Relaxed structures: KAs

One point defect at a time was put into KAs: K vacancy (9-fold site); K vacancy (5-fold site). The perfect cell has 32 atoms. Its lattice was held, and the atoms relaxed.

KAs (P212121), relaxed in r2SCAN:
{"group": "P2_12_12_1", "cell": {"a": 6.442, "b": 6.701, "c": 11.624}, "sites": [["As", "4a", 0.0918, 0.5649, 0.5325], ["As", "4a", 0.1706, 0.1788, 0.1122], ["K", "4a", 0.097, 0.1071, 0.4176], ["K", "4a", 0.1695, 0.349, 0.7866]]}

A neutral K vacancy (9-fold site) in KAs (P212121), 32-atom cell, relaxed in r2SCAN:
31
Lattice="-6.4423 6.701 0 -6.4423 -6.701 0 6.4423 0 11.6239" pbc="T T T"
As -3.764 -3.77 0.286
As -3.778 2.907 0.491
K -7.049 -2.593 0.946
K -7.094 4.069 0.957
As -5.286 -5.461 1.234
As -5.361 1.214 1.33
K -8.578 1.015 2.489
K -1.816 1.127 2.787
K -4.509 4.767 3.335
K -4.355 -2.627 3.38
As -7.545 -2.152 4.501
As -1.17 -2.201 4.521
K -5.799 0.693 4.808
As -2.761 -0.557 5.424
As -9.053 -0.451 5.459
As -5.934 -3.01 6.196
As 0.559 -2.953 6.16
K -2.605 2.552 6.665
K -2.663 -4.138 6.776
As -4.403 -1.302 7.136
As 2.147 -1.278 7.068
K -0.971 -0.775 8.095
K -1.126 5.617 8.333
K -5.388 2.368 9.122
K 1.135 2.423 9.187
As -2.083 2.159 10.236
As -2.137 -4.542 10.372
K -3.784 -0.738 10.617
K 2.609 -0.678 10.721
As -0.567 0.458 11.225
As -0.58 -6.255 11.266

A neutral K vacancy (9-fold site) in KAs (P212121), 32-atom cell, relaxed in PBEsol:
31
Lattice="-6.4279 6.64 0 -6.4279 -6.64 0 6.4279 0 11.5179" pbc="T T T"
As -3.76 -3.726 0.284
As -3.772 2.888 0.5
K -7.043 -2.571 0.93
K -7.089 4.025 0.942
As -5.283 -5.413 1.231
As -5.362 1.198 1.329
K -8.566 1.003 2.456
K -1.811 1.114 2.759
K -4.505 4.728 3.322
K -4.336 -2.594 3.355
As -7.515 -2.139 4.446
As -1.164 -2.196 4.471
K -5.775 0.677 4.772
As -2.748 -0.548 5.377
As -9.028 -0.443 5.401
As -5.909 -2.998 6.14
As -5.866 3.697 6.108
K -2.589 2.536 6.598
K -2.649 -4.096 6.711
As 2.15 -1.272 7.013
As -4.386 -1.291 7.087
K -0.952 -0.767 8.006
K -1.113 5.571 8.238
K -5.386 2.353 9.052
K 1.123 2.414 9.124
As -2.086 2.145 10.125
As -2.143 -4.493 10.269
K -3.78 -0.724 10.524
K 2.595 -0.664 10.628
As -0.571 0.447 11.116
As -0.586 -6.206 11.157

A neutral K vacancy (5-fold site) in KAs (P212121), 32-atom cell, relaxed in r2SCAN:
31
Lattice="-6.4423 6.701 0 -6.4423 -6.701 0 6.4423 0 11.6239" pbc="T T T"
As -3.808 -3.742 0.327
As -3.805 2.863 0.396
K -7.026 4.038 0.841
K -7.058 -2.598 0.968
As -5.302 -5.464 1.309
As -5.375 1.204 1.348
K -2.097 0.957 2.448
K -8.603 1.067 2.541
K -4.295 -2.314 3.294
K -4.306 4.31 3.358
As -1.124 -2.156 4.503
As -7.501 -2.141 4.481
K -5.859 0.722 4.874
K 0.666 0.718 4.869
As -2.635 -0.397 5.389
As -9.055 -0.478 5.485
As -5.812 -2.892 6.157
As 0.516 -2.945 6.193
K -2.531 2.617 6.753
K -2.782 -4.134 7.031
As 2.143 -1.309 7.104
As -4.29 -1.155 7.073
K -0.977 -0.733 8.217
K -1.031 5.446 8.42
K -5.365 2.337 9.107
As -2.139 2.132 10.299
As -2.111 -4.571 10.374
K 2.429 -0.519 10.508
K -3.849 -0.824 10.607
As -0.535 -6.254 11.257
As -0.64 0.47 11.295

A neutral K vacancy (5-fold site) in KAs (P212121), 32-atom cell, relaxed in PBEsol:
31
Lattice="-6.4279 6.64 0 -6.4279 -6.64 0 6.4279 0 11.5179" pbc="T T T"
As -3.801 -3.685 0.327
As -3.802 2.851 0.4
K -7.016 4.001 0.828
K -7.05 -2.572 0.955
As -5.294 -5.405 1.309
As -5.375 1.193 1.348
K -2.103 0.943 2.41
K -8.596 1.049 2.504
K -4.277 -2.306 3.282
K -4.286 4.252 3.346
As -7.475 -2.133 4.428
As -1.117 -2.146 4.449
K -5.839 0.701 4.836
K 0.673 0.699 4.823
As -2.625 -0.388 5.336
As -9.029 -0.473 5.432
As -5.799 -2.881 6.111
As 0.516 -2.935 6.14
K -2.521 2.593 6.682
K -2.766 -4.096 6.96
As 2.144 -1.305 7.048
As -4.274 -1.148 7.02
K -0.969 -0.735 8.133
K -1.021 5.402 8.339
K -5.357 2.329 9.039
As -2.142 2.129 10.191
As -2.113 -4.517 10.271
K 2.41 -0.491 10.41
K -3.846 -0.802 10.521
As -0.533 -6.195 11.151
As -0.644 0.465 11.185
